Relaxed structures: Ga4N2PAs

In Ga4N2PAs, one As atom in 6 was replaced by Si or Sb. All runs used one cell of 48 atoms, in which the atoms and the lattice relaxed.

Ga4N2PAs (Amm2), relaxed in PBEsol:
{"group": "Amm2", "cell": {"a": 3.556, "b": 7.126, "c": 10.024}, "sites": [["As", "2a", 0, 0, 0.8743], ["Ga", "2b", 0.5, 0, 0.0269], ["Ga", "2b", 0.5, 0, 0.5213], ["Ga", "4d", 0, 0.2454, 0.2261], ["N", "4e", 0.5, 0.2497, 0.125], ["P", "2a", 0, 0, 0.3753]]}

Ga4N2PAs (Amm2), relaxed in r2SCAN+D3(BJ):
{"group": "Amm2", "cell": {"a": 3.549, "b": 7.11, "c": 9.985}, "sites": [["As", "2a", 0, 0, 0.8744], ["Ga", "2b", 0.5, 0, 0.0266], ["Ga", "2b", 0.5, 0, 0.5211], ["Ga", "4d", 0, 0.2456, 0.2264], ["N", "4e", 0.5, 0.2496, 0.125], ["P", "2a", 0, 0, 0.3752]]}

Si substituting for As in Ga4N2PAs (Amm2), 1 in 6, relaxed in r2SCAN:
{"group": "C2", "cell": {"a": 15.616, "b": 10.214, "c": 9.974, "beta": 106.73}, "sites": [["As", "2b", 0, 0.3732, 0.5], ["As", "4c", 0.1515, 0.8695, 0.8457], ["As", "4c", 0.1748, 0.3745, 0.3322], ["Ga", "4c", 0.0737, 0.0441, 0.9259], ["Ga", "4c", 0.0788, 0.7237, 0.662], ["Ga", "4c", 0.0832, 0.5221, 0.9161], ["Ga", "4c", 0.0838, 0.2288, 0.67], ["Ga", "4c", 0.0839, 0.0211, 0.4168], ["Ga", "4c", 0.0841, 0.2342, 0.1665], ["Ga", "4c", 0.0866, 0.5249, 0.417], ["Ga", "4c", 0.0873, 0.7231, 0.1715], ["Ga", "4c", 0.2408, 0.0261, 0.7551], ["Ga", "4c", 0.2481, 0.7251, 0.495], ["Ga", "4c", 0.2487, 0.2272, 0.9952], ["Ga", "4c", 0.2497, 0.5218, 0.7492], ["N", "4c", 0.0025, 0.1285, 0.2501], ["N", "4c", 0.0029, 0.6202, 0.2541], ["N", "4c", 0.165, 0.124, 0.5848], ["N", "4c", 0.1664, 0.6242, 0.584], ["N", "4c", 0.1671, 0.1286, 0.0853], ["N", "4c", 0.1711, 0.62, 0.0863], ["P", "2a", 0, 0.3757, 0], ["P", "2b", 0, 0.8741, 0.5], ["P", "4c", 0.1666, 0.3744, 0.8339], ["P", "4c", 0.1673, 0.8736, 0.3334], ["Si", "2a", 0, 0.8574, 0]]}

Si substituting for As in Ga4N2PAs (Amm2), 1 in 6, relaxed in PBEsol:
{"group": "C2", "cell": {"a": 15.555, "b": 10.221, "c": 9.944, "beta": 106.52}, "sites": [["As", "2b", 0, 0.3731, 0.5], ["As", "4c", 0.1493, 0.869, 0.8474], ["As", "4c", 0.176, 0.3746, 0.3326], ["Ga", "4c", 0.0728, 0.0464, 0.9271], ["Ga", "4c", 0.0786, 0.7233, 0.6617], ["Ga", "4c", 0.0831, 0.5229, 0.9162], ["Ga", "4c", 0.0837, 0.2287, 0.6701], ["Ga", "4c", 0.0838, 0.0214, 0.4167], ["Ga", "4c", 0.0844, 0.235, 0.1672], ["Ga", "4c", 0.087, 0.5253, 0.4171], ["Ga", "4c", 0.0879, 0.7224, 0.1719], ["Ga", "4c", 0.2394, 0.0257, 0.7562], ["Ga", "4c", 0.2482, 0.7243, 0.4943], ["Ga", "4c", 0.2486, 0.2274, 0.9953], ["Ga", "4c", 0.2497, 0.5222, 0.7493], ["N", "4c", 0.003, 0.1287, 0.2506], ["N", "4c", 0.0031, 0.6198, 0.254], ["N", "4c", 0.1646, 0.1235, 0.5848], ["N", "4c", 0.1666, 0.624, 0.5844], ["N", "4c", 0.1675, 0.129, 0.0863], ["N", "4c", 0.1714, 0.6194, 0.0862], ["P", "2a", 0, 0.3754, 0], ["P", "2b", 0, 0.8738, 0.5], ["P", "4c", 0.1664, 0.3742, 0.834], ["P", "4c", 0.1674, 0.8732, 0.3334], ["Si", "2a", 0, 0.8565, 0]]}

Si substituting for As in Ga4N2PAs (Amm2), 1 in 6, relaxed in r2SCAN+D3(BJ):
{"group": "C2", "cell": {"a": 15.541, "b": 10.176, "c": 9.93, "beta": 106.67}, "sites": [["As", "2b", 0, 0.3732, 0.5], ["As", "4c", 0.1504, 0.8696, 0.8465], ["As", "4c", 0.1754, 0.3747, 0.3324], ["Ga", "4c", 0.0731, 0.0452, 0.9266], ["Ga", "4c", 0.0788, 0.7236, 0.662], ["Ga", "4c", 0.0832, 0.5225, 0.9162], ["Ga", "4c", 0.0837, 0.2288, 0.67], ["Ga", "4c", 0.0838, 0.0213, 0.4167], ["Ga", "4c", 0.0843, 0.2346, 0.167], ["Ga", "4c", 0.0868, 0.5249, 0.4172], ["Ga", "4c", 0.0876, 0.7226, 0.1716], ["Ga", "4c", 0.24, 0.0258, 0.7556], ["Ga", "4c", 0.2482, 0.7248, 0.4948], ["Ga", "4c", 0.2488, 0.2273, 0.9954], ["Ga", "4c", 0.2497, 0.522, 0.7493], ["N", "4c", 0.0028, 0.1285, 0.2504], ["N", "4c", 0.0029, 0.6199, 0.2541], ["N", "4c", 0.1648, 0.1237, 0.5847], ["N", "4c", 0.1665, 0.6242, 0.5842], ["N", "4c", 0.1673, 0.1288, 0.0859], ["N", "4c", 0.1712, 0.6196, 0.0862], ["P", "2a", 0, 0.3756, 0], ["P", "2b", 0, 0.874, 0.5], ["P", "4c", 0.1665, 0.3743, 0.834], ["P", "4c", 0.1673, 0.8734, 0.3333], ["Si", "2a", 0, 0.8569, 0]]}

Sb substituting for As in Ga4N2PAs (Amm2), 1 in 6, relaxed in r2SCAN:
{"group": "C2", "cell": {"a": 16.002, "b": 10.067, "c": 10.125, "beta": 108.34}, "sites": [["As", "2b", 0, 0.3743, 0.5], ["As", "4c", 0.1659, 0.3745, 0.3333], ["As", "4c", 0.1661, 0.8744, 0.8317], ["Ga", "4c", 0.0812, 0.7259, 0.6633], ["Ga", "4c", 0.0819, 0.2273, 0.1638], ["Ga", "4c", 0.083, 0.0208, 0.4164], ["Ga", "4c", 0.0835, 0.52, 0.9165], ["Ga", "4c", 0.0838, 0.5252, 0.4193], ["Ga", "4c", 0.0853, 0.2277, 0.6679], ["Ga", "4c", 0.0869, 0.0356, 0.913], ["Ga", "4c", 0.0886, 0.7183, 0.1776], ["Ga", "4c", 0.249, 0.0243, 0.7478], ["Ga", "4c", 0.2491, 0.7265, 0.4988], ["Ga", "4c", 0.2499, 0.7281, 0.0032], ["Ga", "4c", 0.2499, 0.0214, 0.2495], ["N", "4c", 0.0003, 0.1281, 0.7477], ["N", "4c", 0.0005, 0.6219, 0.2535], ["N", "4c", 0.1667, 0.625, 0.5837], ["N", "4c", 0.1667, 0.1248, 0.5828], ["N", "4c", 0.1685, 0.1284, 0.0836], ["N", "4c", 0.1686, 0.622, 0.0853], ["P", "2a", 0, 0.3752, 0], ["P", "2b", 0, 0.875, 0.5], ["P", "4c", 0.1671, 0.3751, 0.8331], ["P", "4c", 0.1678, 0.8751, 0.3355], ["Sb", "2a", 0, 0.8743, 0]]}

Sb substituting for As in Ga4N2PAs (Amm2), 1 in 6, relaxed in PBEsol:
{"group": "C2", "cell": {"a": 15.966, "b": 10.068, "c": 10.105, "beta": 108.28}, "sites": [["As", "2b", 0, 0.3739, 0.5], ["As", "4c", 0.1656, 0.8738, 0.832], ["As", "4c", 0.1661, 0.3741, 0.3332], ["Ga", "4c", 0.0809, 0.7253, 0.6629], ["Ga", "4c", 0.0818, 0.2271, 0.1635], ["Ga", "4c", 0.0829, 0.0213, 0.4163], ["Ga", "4c", 0.0835, 0.5206, 0.9165], ["Ga", "4c", 0.0839, 0.5253, 0.4194], ["Ga", "4c", 0.0854, 0.2274, 0.6682], ["Ga", "4c", 0.0868, 0.0366, 0.9132], ["Ga", "4c", 0.0889, 0.7176, 0.1781], ["Ga", "4c", 0.2487, 0.0246, 0.7478], ["Ga", "4c", 0.2489, 0.7261, 0.4984], ["Ga", "4c", 0.2499, 0.022, 0.2495], ["Ga", "4c", 0.25, 0.7278, 0.0036], ["N", "4c", 0.0002, 0.1283, 0.7478], ["N", "4c", 0.0006, 0.6218, 0.2536], ["N", "4c", 0.1666, 0.1248, 0.5828], ["N", "4c", 0.1667, 0.625, 0.5838], ["N", "4c", 0.1685, 0.1286, 0.0837], ["N", "4c", 0.1687, 0.6218, 0.0854], ["P", "2a", 0, 0.3755, 0], ["P", "2b", 0, 0.8753, 0.5], ["P", "4c", 0.167, 0.3754, 0.8331], ["P", "4c", 0.1678, 0.8754, 0.3354], ["Sb", "2a", 0, 0.8736, 0]]}

Sb substituting for As in Ga4N2PAs (Amm2), 1 in 6, relaxed in r2SCAN+D3(BJ):
{"group": "C2", "cell": {"a": 15.943, "b": 10.024, "c": 10.089, "beta": 108.34}, "sites": [["As", "2b", 0, 0.3743, 0.5], ["As", "4c", 0.1659, 0.3745, 0.3333], ["As", "4c", 0.166, 0.8744, 0.8318], ["Ga", "4c", 0.0812, 0.7258, 0.6633], ["Ga", "4c", 0.0819, 0.2272, 0.1638], ["Ga", "4c", 0.083, 0.0209, 0.4163], ["Ga", "4c", 0.0835, 0.5201, 0.9165], ["Ga", "4c", 0.0838, 0.5252, 0.4193], ["Ga", "4c", 0.0853, 0.2277, 0.6679], ["Ga", "4c", 0.0869, 0.0359, 0.913], ["Ga", "4c", 0.0886, 0.7181, 0.1777], ["Ga", "4c", 0.2489, 0.0244, 0.7478], ["Ga", "4c", 0.2491, 0.7264, 0.4988], ["Ga", "4c", 0.2498, 0.728, 0.0032], ["Ga", "4c", 0.2499, 0.0215, 0.2495], ["N", "4c", 0.0002, 0.1282, 0.7476], ["N", "4c", 0.0005, 0.6218, 0.2535], ["N", "4c", 0.1667, 0.1248, 0.5827], ["N", "4c", 0.1667, 0.625, 0.5838], ["N", "4c", 0.1685, 0.1285, 0.0837], ["N", "4c", 0.1686, 0.6219, 0.0852], ["P", "2a", 0, 0.3752, 0], ["P", "2b", 0, 0.875, 0.5], ["P", "4c", 0.1671, 0.3751, 0.8331], ["P", "4c", 0.1678, 0.875, 0.3355], ["Sb", "2a", 0, 0.8743, 0]]}
